AcAgTeO6 (P312)

This crystal was derived from AcCuTeO6 (P312) by replacing Cu by Ag.

How was it computed?
We optimised the atoms and lattice with plane-wave r2SCAN in VASP, keeping the symmetry. For comparison we relaxed it with the machine-learned potential SevenNet-l3i5.

Computing times, on virtual CPUs of a shared Intel Xeon server
Method | k-points | One run
r2SCAN (VASP) | 7×7×6 | 3.7 min on 2 CPUs
rSCAN (VASP) | 7×7×6 | 11 min on 1 CPU
mBEEF (VASP) | 7×7×6 | 2.5 min on 6 CPUs
HSE06 (VASP) | 4×4×3 | 9.7 min on 12 CPUs
N12-SX (VASP) | 4×4×3 | 7.8 min on 12 CPUs
SevenNet-l3i5 | n/a | under 1 s on 1 CPU
One run is the wall time to compute the 9-atom cell from scratch, at fixed geometry with those k-points, plus any analysis of its bands, orbitals and charges, which differs between methods.

The density of states is a broadened average over interpolated bands, and can be 20% or more from the value at the Fermi level itself. A review of the runs doubts the band gap and density of states, as a missing or small moment may come from starting with too little spin, or none.

What does the calculation predict?
Method | Formation energy (eV/atom) | Volume per atom (Å³) | Bulk modulus (GPa) | Density of states at E_F (states/eV per atom)
r2SCAN | −1.626 | 15.03 | n/a | 0.89
SevenNet-l3i5 | −1.441 | 15.22 | 105 | n/a

It has no band gap in r2SCAN, and the states at the Fermi level are mainly O p and Ag d.

What is known of its stability?
At 0 K, SevenNet-l3i5 finds no imaginary vibration in a supercell of 72 atoms.

Where are the atoms?
data_AcAgTeO6
_symmetry_space_group_name_H-M 'P312'
_symmetry_Int_Tables_number 149
_cell_length_a 5.435
_cell_length_b 5.435
_cell_length_c 5.288
_cell_angle_alpha 90
_cell_angle_beta 90
_cell_angle_gamma 120
loop_
_atom_site_label
_atom_site_fract_x
_atom_site_fract_y
_atom_site_fract_z
O1 0.3681 0.3124 0.2112
Ag1 0 0 0
Te1 0.6667 0.3333 0
Ac1 0.3333 0.6667 0.5